Relaxed structures: CoPd2Ni2

In CoPd2Ni2, every Pd atom was replaced by Cu, Ru, In or Au. Each began in the structure of CoPd2Ni2, and the atoms and the lattice relaxed within its symmetry.

CoAu2Ni2 (I4mm), held on the lattice of CoPd2Ni2, spin-polarized, relaxed in PBEsol:
{"group": "I4mm", "cell": {"a": 2.621, "c": 17.766}, "sites": [["Au", "2a", 0, 0, 0.2036], ["Au", "2a", 0, 0, 0.9967], ["Co", "2a", 0, 0, 0.3904], ["Ni", "2a", 0, 0, 0.6001], ["Ni", "2a", 0, 0, 0.8092]]}
